Relaxed structures: MnF2

One point defect at a time was put into MnF2: F vacancy; Mn vacancy; H interstitial. The perfect cell has 24 atoms. Its lattice was held, and the atoms relaxed.

MnF2 (P42/mnm), spin-polarized, relaxed in r2SCAN:
{"group": "P4_2/mnm", "cell": {"a": 4.867, "c": 3.294}, "sites": [["F", "4g", 0.1961, 0.1961, 0.5], ["Mn", "2a", 0, 0, 0]]}

MnF2 (P42/mnm), spin-polarized, relaxed in r2SCAN+rVV10:
{"group": "P4_2/mnm", "cell": {"a": 4.843, "c": 3.289}, "sites": [["F", "4g", 0.1963, 0.1963, 0.5], ["Mn", "2a", 0, 0, 0]]}

A neutral F vacancy in MnF2 (P42/mnm), 24-atom cell, spin-polarized, relaxed in r2SCAN:
{"group": "Imm2", "cell": {"a": 6.884, "b": 13.175, "c": 6.884}, "sites": [["F", "2a", 0, 0, 0.3058], ["F", "2a", 0, 0, 0.6977], ["F", "2b", 0, 0.5, 0.2954], ["F", "4d", 0, 0.2508, 0.3051], ["F", "4d", 0, 0.2536, 0.6963], ["F", "8e", 0.1962, 0.3756, 0.0007], ["F", "8e", 0.1991, 0.1245, 0.0011], ["Mn", "2a", 0, 0, 0.0017], ["Mn", "2b", 0, 0.5, 0.9769], ["Mn", "4d", 0, 0.1264, 0.5022], ["Mn", "4d", 0, 0.2504, 0.0021], ["Mn", "4d", 0, 0.381, 0.5036]]}

A neutral F vacancy in MnF2 (P42/mnm), 24-atom cell, spin-polarized, relaxed in PBEsol:
{"group": "Imm2", "cell": {"a": 6.864, "b": 13.092, "c": 6.864}, "sites": [["F", "2a", 0, 0, 0.7044], ["F", "2b", 0, 0.5, 0.3029], ["F", "2b", 0, 0.5, 0.696], ["F", "4d", 0, 0.2467, 0.3024], ["F", "4d", 0, 0.2492, 0.6969], ["F", "8e", 0.1964, 0.1238, 0.0031], ["F", "8e", 0.2015, 0.3761, 0.9967], ["Mn", "2a", 0, 0, 0.0182], ["Mn", "2b", 0, 0.5, 0.9993], ["Mn", "4d", 0, 0.1169, 0.4911], ["Mn", "4d", 0, 0.2498, 0.9976], ["Mn", "4d", 0, 0.3731, 0.5005]]}

A neutral F vacancy in MnF2 (P42/mnm), 24-atom cell, spin-polarized, relaxed in r2SCAN+rVV10:
{"group": "Imm2", "cell": {"a": 6.849, "b": 13.155, "c": 6.849}, "sites": [["F", "2a", 0, 0, 0.2933], ["F", "2b", 0, 0.5, 0.3064], ["F", "2b", 0, 0.5, 0.6987], ["F", "4d", 0, 0.2457, 0.6968], ["F", "4d", 0, 0.2489, 0.3059], ["F", "8e", 0.1964, 0.1242, 0.0013], ["F", "8e", 0.1992, 0.3753, 0.0012], ["Mn", "2a", 0, 0, 0.9694], ["Mn", "2b", 0, 0.5, 0.0024], ["Mn", "4d", 0, 0.1185, 0.5026], ["Mn", "4d", 0, 0.2493, 0.0027], ["Mn", "4d", 0, 0.3735, 0.5035]]}

A neutral Mn vacancy in MnF2 (P42/mnm), 24-atom cell, spin-polarized, relaxed in r2SCAN:
23
Lattice="-4.8674 4.8674 0 -4.8674 -4.8674 0 0 4.8674 6.5877" pbc="T T T"
Mn -4.882 0.002 0.051
F -4.026 -0.854 1.443
F -5.739 0.859 1.443
F -0.945 0.933 1.556
F -3.952 3.939 1.556
Mn -2.449 2.436 1.656
Mn -4.882 0.002 3.234
F -3.379 1.506 3.347
F -1.519 3.366 3.347
Mn -4.882 4.87 3.262
F -8.375 1.377 3.587
F -6.257 3.495 3.587
F -5.803 0.923 4.928
Mn -7.316 2.436 4.893
F -8.83 3.95 4.928
Mn -2.449 2.436 5.108
F -3.965 3.952 5.233
F -5.8 5.787 5.233
F -3.576 1.309 6.448
F -1.321 3.563 6.448
Mn -4.882 0.002 6.525
F -6.394 3.358 6.566
F -3.371 6.382 6.566

A neutral Mn vacancy in MnF2 (P42/mnm), 24-atom cell, spin-polarized, relaxed in PBEsol:
23
Lattice="-4.8535 4.8535 0 -4.8535 -4.8535 0 0 4.8535 6.5459" pbc="T T T"
Mn -4.869 0.002 0.05
F -4.023 -0.844 1.465
F -5.715 0.848 1.465
F -0.952 0.939 1.607
F -3.932 3.919 1.607
Mn -2.442 2.429 1.66
Mn -4.869 0.002 3.216
F -3.36 1.511 3.301
F -1.523 3.348 3.301
Mn -4.869 4.856 3.256
F -8.347 1.378 3.603
F -6.244 3.481 3.603
F -5.796 0.93 4.83
F -8.794 3.928 4.83
Mn -7.295 2.429 4.864
Mn -2.442 2.429 5.078
F -3.956 3.943 5.189
F -5.781 5.768 5.189
F -3.539 1.332 6.374
F -1.345 3.526 6.374
Mn -4.869 0.002 6.483
F -6.406 3.319 6.51
F -3.331 6.393 6.51

A neutral Mn vacancy in MnF2 (P42/mnm), 24-atom cell, spin-polarized, relaxed in r2SCAN+rVV10:
23
Lattice="-4.8427 4.8427 0 -4.8427 -4.8427 0 0 4.8427 6.5774" pbc="T T T"
Mn -4.858 0.002 0.053
F -4 -0.856 1.443
F -5.716 0.861 1.443
F -0.943 0.93 1.554
F -3.93 3.917 1.554
Mn -2.436 2.424 1.654
Mn -4.858 0.002 3.226
F -3.363 1.497 3.347
F -1.51 3.35 3.347
Mn -4.858 4.845 3.256
F -8.33 1.372 3.558
F -6.228 3.475 3.558
F -5.774 0.919 4.925
Mn -7.279 2.424 4.879
F -8.784 3.929 4.925
Mn -2.436 2.424 5.102
F -3.945 3.932 5.22
F -5.771 5.758 5.22
Mn -4.858 0.002 6.519
F -3.554 1.306 6.454
F -1.319 3.541 6.454
F -6.359 3.344 6.556
F -3.357 6.346 6.556

A neutral H interstitial in MnF2 (P42/mnm), 24-atom cell, spin-polarized, relaxed in r2SCAN (doubtful: the cell's symmetry or starting geometry may have kept it from a lower structure):
25
Lattice="-4.8674 4.8674 0 -4.8674 -4.8674 0 0 4.8674 6.5877" pbc="T T T"
F -3.453 -3.31 0.038
F -6.163 -1.633 0.039
Mn -9.675 -0.038 0
Mn -4.808 -0.038 0
F -5.897 0.848 1.623
Mn -2.361 2.328 1.594
Mn -7.255 2.463 1.593
F -3.718 3.944 1.624
F -3.746 -0.803 1.691
F -1.003 0.725 1.691
Mn -4.818 0.184 3.294
F -3.387 1.679 3.294
F -8.707 1.777 3.294
H -9.674 2.394 3.294
F -0.913 3.014 3.294
F -6.232 3.11 3.294
Mn -4.8 4.604 3.294
F -8.614 4.065 4.897
F -5.871 5.593 4.897
F -5.897 0.848 4.964
Mn -2.361 2.328 4.993
Mn -7.255 2.463 4.995
F -3.718 3.944 4.964
F -3.453 6.425 6.549
F -6.163 8.102 6.548

A neutral H interstitial in MnF2 (P42/mnm), 24-atom cell, spin-polarized, relaxed in PBEsol (doubtful: the cell's symmetry or starting geometry may have kept it from a lower structure):
25
Lattice="-4.8535 4.8535 0 -4.8535 -4.8535 0 0 4.8535 6.5459" pbc="T T T"
F -3.465 -3.316 0.023
F -6.125 -1.613 0.022
Mn -9.648 -0.037 0
Mn -4.795 -0.037 0
Mn -7.24 2.428 1.572
Mn -2.349 2.35 1.573
F -3.725 -0.826 1.664
F -1.012 0.749 1.665
F -5.905 0.82 1.655
F -3.685 3.957 1.654
Mn -4.747 0.18 3.273
F -8.689 1.739 3.273
F -3.362 1.668 3.273
H -9.646 2.387 3.273
F -0.897 3.036 3.273
F -6.229 3.108 3.273
Mn -4.843 4.596 3.273
F -5.905 0.82 4.891
F -8.578 4.028 4.882
F -3.685 3.957 4.891
F -5.865 5.603 4.881
Mn -7.24 2.428 4.974
Mn -2.349 2.35 4.973
F -3.465 6.391 6.523
F -6.125 8.094 6.524

A neutral H interstitial in MnF2 (P42/mnm), 24-atom cell, spin-polarized, relaxed in r2SCAN+rVV10 (doubtful: the cell's symmetry or starting geometry may have kept it from a lower structure):
25
Lattice="-4.8427 4.8427 0 -4.8427 -4.8427 0 0 4.8427 6.5774" pbc="T T T"
F -3.456 -3.273 0.037
F -6.11 -1.646 0.038
Mn -9.627 -0.037 0
Mn -4.784 -0.037 0
F -5.897 0.827 1.612
Mn -2.344 2.308 1.593
Mn -7.223 2.46 1.591
F -3.673 3.939 1.611
F -3.721 -0.78 1.702
F -1.006 0.702 1.702
Mn -4.818 0.201 3.289
F -3.398 1.703 3.289
F -8.656 1.765 3.289
H -9.626 2.383 3.289
F -0.912 3.001 3.289
F -6.169 3.062 3.289
Mn -4.751 4.566 3.289
F -8.564 4.063 4.875
F -5.848 5.545 4.875
F -5.897 0.827 4.966
Mn -2.344 2.308 4.985
Mn -7.223 2.46 4.986
F -3.673 3.939 4.966
F -3.456 6.413 6.54
F -6.11 8.04 6.539
